Relaxed structures: ZrIrCuAl

The Al and Zr atoms of ZrIrCuAl were arranged in different patterns on the sites that they share. All patterns used one cell of 16 atoms with 8 of these sites, and the atoms and the lattice relaxed.

ZrIrCuAl (F-43m), relaxed in LDA (VASP):
{"group": "F-43m", "cell": {"a": 6.219}, "sites": [["Al", "4b", 0, 0, 0.5], ["Cu", "4d", 0.25, 0.25, 0.75], ["Ir", "4c", 0.25, 0.25, 0.25], ["Zr", "4a", 0, 0, 0]]}

ZrIrCuAl (P42/mmc), relaxed in r2SCAN (VASP):
{"group": "P4_2/mmc", "cell": {"a": 4.258, "c": 6.878}, "sites": [["Al", "2e", 0, 0, 0.25], ["Cu", "2d", 0, 0.5, 0.5], ["Ir", "2c", 0, 0.5, 0], ["Zr", "2f", 0.5, 0.5, 0.25]]}

ZrIrCuAl (P42/mmc), relaxed in PBEsol (GPAW):
{"group": "P4_2/mmc", "cell": {"a": 4.235, "c": 6.851}, "sites": [["Al", "2e", 0, 0, 0.25], ["Cu", "2d", 0, 0.5, 0.5], ["Ir", "2c", 0, 0.5, 0], ["Zr", "2f", 0.5, 0.5, 0.25]]}

ZrIrCuAl (P-43m), relaxed in PBEsol (GPAW):
{"group": "P-43m", "cell": {"a": 6.273}, "sites": [["Al", "1b", 0.5, 0.5, 0.5], ["Al", "3c", 0, 0.5, 0.5], ["Cu", "4e", 0.2773, 0.2773, 0.2773], ["Ir", "4e", 0.2501, 0.2501, 0.7499], ["Zr", "1a", 0, 0, 0], ["Zr", "3d", 0, 0, 0.5]]}

ZrIrCuAl (P-43m), relaxed in LDA (VASP):
{"group": "P-43m", "cell": {"a": 6.234}, "sites": [["Al", "1b", 0.5, 0.5, 0.5], ["Al", "3c", 0, 0.5, 0.5], ["Cu", "4e", 0.2782, 0.2782, 0.2782], ["Ir", "4e", 0.2512, 0.2512, 0.7488], ["Zr", "1a", 0, 0, 0], ["Zr", "3d", 0, 0, 0.5]]}

ZrIrCuAl (P4/nmm), relaxed in r2SCAN (VASP):
{"group": "P4/nmm", "origin": 2, "cell": {"a": 4.371, "c": 6.534}, "sites": [["Al", "2b", 0.25, 0.75, 0.5], ["Cu", "2c", 0.25, 0.25, 0.6904], ["Ir", "2c", 0.25, 0.25, 0.2542], ["Zr", "2a", 0.25, 0.75, 0]]}

ZrIrCuAl (P4/nmm), relaxed in PBEsol (GPAW):
{"group": "P4/nmm", "origin": 2, "cell": {"a": 4.363, "c": 6.464}, "sites": [["Al", "2b", 0.25, 0.75, 0.5], ["Cu", "2c", 0.25, 0.25, 0.6943], ["Ir", "2c", 0.25, 0.25, 0.2536], ["Zr", "2a", 0.25, 0.75, 0]]}
